Relaxed structures: NiFe

The crystal structure of NiFe was changed from C2/m to CuPt type, Cmmm or CsCl type. The composition was held, and the atoms and the lattice relaxed within each structure's symmetry.

NiFe (R-3m), spin-polarized, relaxed in PBE:
{"group": "R-3m", "cell": {"a": 2.517, "c": 12.396}, "sites": [["Fe", "3a", 0, 0, 0], ["Ni", "3b", 0, 0, 0.5]]}

NiFe (Pm-3m), spin-polarized, unstable to distortion according to a learned potential, relaxed in PBE:
{"group": "Pm-3m", "cell": {"a": 2.854}, "sites": [["Fe", "1a", 0, 0, 0], ["Ni", "1b", 0.5, 0.5, 0.5]]}
